Computed properties of In3GaAl2As2Sb4 (P1)

This crystal was built from Ga2AlAsSb2 (Cm; itself made from GaSb by substitution) by replacing 75% of the Ga by In in an ordered pattern.

Method
r2SCAN: meta-GGA DFT (VASP), gave the structure
HSE06: hybrid DFT (VASP), at the r2SCAN geometry
PBEsol: plane-wave DFT (VASP), relaxed for itself

Computing times, on virtual CPUs of a shared AMD EPYC server
Method | k-points | One run
r2SCAN (VASP) | 4×4×4 | not given
PBEsol (VASP) | 4×4×4 | not given
MS2 (GPAW) | 4×4×4 | 36 min on 8 CPUs
HSE06 (VASP) | 2×3×2 | not given
One run is the wall time to compute the 12-atom cell from scratch, at fixed geometry with those k-points, plus any analysis of its bands, orbitals and charges, which differs between methods.

Spin-orbit coupling is left out of the properties listed below, though the crystal holds Sb. Optical values are for the mean permittivity over polarisations, from direct transitions, broadened by 0.1 eV or more, and lack excitons, local fields and phonons. They have a k-mesh of their own (6×6×6), which can leave them a few per cent off. For HSE06 they come from the transitions of r2SCAN, all moved by the difference between the direct gaps, which can jump by a few tenths of an eV where that gap changes its k-point or its bands. The onset of absorption is not the band gap. In tests on known crystals, it was typically 23% too low in PBEsol and 8% too low in r2SCAN, but 9% too high with the hybrid HSE06.

Structure
The crystal is triclinic (P1). Its primitive cell in extended XYZ format, in Å:
12
Lattice="2.6522 4.3981 -5.605 2.652 -4.398 -5.605 -4.6105 -2.1991 -5.5904" pbc="T T T"
Al 2.044 2.198 -9.234
Al 2.096 -2.198 -9.224
In -4.55 -2.191 -5.711
In 2.671 -0.006 -5.736
In 1.24 0.002 -13.057
Ga -1.413 -0.005 -7.449
As 3.245 2.206 -7.109
As -1.224 -4.404 -12.704
Sb -0.587 2.107 -8.825
Sb -0.568 -2.109 -8.838
Sb -0.107 -0.008 -5.101
Sb 2.641 0.009 -10.618

Properties
Property | r2SCAN | HSE06 | PBEsol
Band gap (eV) | 0.57 | 0.85 | 0.16
Formation energy (eV/atom) | −0.306 | n/a | −0.144
Volume per atom (Å³) | 29.81 | n/a | 29.50
Onset of strong absorption (10 per μm), in eV | 1.77 | 2.00 | 1.43
Reflectance at 589 nm (%) | 41.4 | 39.2 | 43.7
Refractive index at 589 nm | 4.32 | 4.25 | 4.12

In r2SCAN the gap is direct in this ordered cell.